Relaxed structures: SnSiO4

Films of SnSiO4 with (010) faces were cut to different thicknesses. Each has the bulk's composition, and bare surfaces. Indices refer to the conventional cell of the ordered crystal (Cmmm). On the tetragonal axes of the simpler crystal in which Si and Sn aren't told apart, (010) is of the type {110}. The in-plane lattice was held at the bulk's, and all atoms relaxed.

The (010) surface of SnSiO4 (Cmmm), 6.4 Å film, relaxed in PBEsol (Quantum ESPRESSO):
12
Lattice="2.9548 0 0 0 6.2712 0 0 0 18.4973" pbc="T T F"
O 1.477 3.136 6.349
Si 0 3.136 7.254
O 0 1.312 7.393
O 0 4.959 7.393
Sn 1.477 0 7.876
O 1.477 3.136 8.64
O 1.477 0 9.858
Sn 1.477 3.136 10.622
O 0 1.823 11.104
O 0 4.448 11.104
Si 0 0 11.243
O 1.477 0 12.149

The (010) surface of SnSiO4 (Cmmm), 9.7 Å film, relaxed in PBEsol (Quantum ESPRESSO):
18
Lattice="2.9548 0 0 0 6.2712 0 0 0 21.7159" pbc="T T F"
O 1.477 3.136 6.479
O 0 1.308 7.402
Si 0 3.136 7.419
O 0 4.963 7.402
Sn 1.477 0 7.739
O 1.477 3.136 8.771
O 1.477 0 9.731
Si 0 0 10.858
O 0 1.721 10.858
Sn 1.477 3.136 10.858
O 0 4.55 10.858
O 1.477 0 11.985
O 1.477 3.136 12.945
Sn 1.477 0 13.977
O 0 1.308 14.314
Si 0 3.136 14.297
O 0 4.963 14.314
O 1.477 3.136 15.237

The (010) surface of SnSiO4 (Cmmm), 12.9 Å film, relaxed in PBEsol (Quantum ESPRESSO):
24
Lattice="2.9548 0 0 0 6.2712 0 0 0 24.9345" pbc="T T F"
O 1.477 3.136 6.411
Si 0 3.136 7.341
O 0 1.306 7.4
O 0 4.965 7.4
Sn 1.477 0 7.801
O 1.477 3.136 8.698
O 1.477 0 9.793
Sn 1.477 3.136 10.736
O 0 1.746 10.883
O 0 4.526 10.883
Si 0 0 10.984
O 1.477 0 12.066
O 1.477 3.136 12.868
Si 0 3.136 13.95
O 0 1.39 14.052
O 0 4.881 14.052
Sn 1.477 0 14.199
O 1.477 3.136 15.141
O 1.477 0 16.237
Sn 1.477 3.136 17.133
O 0 1.829 17.534
O 0 4.442 17.534
Si 0 0 17.593
O 1.477 0 18.524
